Relaxed structures: TiAu2

In TiAu2, one Ti atom in 9 was replaced by Si, Ge or Y. All runs used one cell of 27 atoms, in which the atoms and the lattice relaxed.

Si substituting for Ti in TiAu2 (I4/mmm), 1 in 9, spin-polarized, relaxed in r2SCAN:
{"group": "I4/mmm", "cell": {"a": 10.312, "c": 8.576}, "sites": [["Au", "4e", 0, 0, 0.3394], ["Au", "16m", 0.1654, 0.1654, 0.1626], ["Au", "16n", 0, 0.3307, 0.3342], ["Si", "2a", 0, 0, 0], ["Ti", "8h", 0.1683, 0.1683, 0.5], ["Ti", "8i", 0, 0.3384, 0]]}

Si substituting for Ti in TiAu2 (I4/mmm), 1 in 9, spin-polarized, relaxed in PBEsol:
{"group": "I4/mmm", "cell": {"a": 10.252, "c": 8.457}, "sites": [["Au", "4e", 0, 0, 0.3375], ["Au", "16m", 0.1663, 0.1663, 0.164], ["Au", "16n", 0, 0.3322, 0.3346], ["Si", "2a", 0, 0, 0], ["Ti", "8h", 0.1674, 0.1674, 0.5], ["Ti", "8i", 0, 0.3341, 0]]}

Ge substituting for Ti in TiAu2 (I4/mmm), 1 in 9, spin-polarized, relaxed in r2SCAN:
{"group": "I4/mmm", "cell": {"a": 10.343, "c": 8.58}, "sites": [["Au", "4e", 0, 0, 0.339], ["Au", "16m", 0.1677, 0.1677, 0.163], ["Au", "16n", 0, 0.3303, 0.3341], ["Ge", "2a", 0, 0, 0], ["Ti", "8h", 0.1674, 0.1674, 0.5], ["Ti", "8i", 0, 0.339, 0]]}

Ge substituting for Ti in TiAu2 (I4/mmm), 1 in 9, spin-polarized, relaxed in PBEsol:
{"group": "I4/mmm", "cell": {"a": 10.279, "c": 8.466}, "sites": [["Au", "4e", 0, 0, 0.3375], ["Au", "16m", 0.1683, 0.1683, 0.1644], ["Au", "16n", 0, 0.332, 0.3346], ["Ge", "2a", 0, 0, 0], ["Ti", "8h", 0.1667, 0.1667, 0.5], ["Ti", "8i", 0, 0.3344, 0]]}

Y substituting for Ti in TiAu2 (I4/mmm), 1 in 9, spin-polarized, relaxed in r2SCAN:
{"group": "I4/mmm", "cell": {"a": 10.403, "c": 8.632}, "sites": [["Au", "4e", 0, 0, 0.3399], ["Au", "16m", 0.1702, 0.1702, 0.1646], ["Au", "16n", 0, 0.3303, 0.3342], ["Ti", "8h", 0.1666, 0.1666, 0.5], ["Ti", "8i", 0, 0.3397, 0], ["Y", "2a", 0, 0, 0]]}

Y substituting for Ti in TiAu2 (I4/mmm), 1 in 9, spin-polarized, relaxed in PBEsol:
{"group": "I4/mmm", "cell": {"a": 10.336, "c": 8.515}, "sites": [["Au", "4e", 0, 0, 0.339], ["Au", "16m", 0.1701, 0.1701, 0.1656], ["Au", "16n", 0, 0.3315, 0.3341], ["Ti", "8h", 0.1663, 0.1663, 0.5], ["Ti", "8i", 0, 0.3374, 0], ["Y", "2a", 0, 0, 0]]}
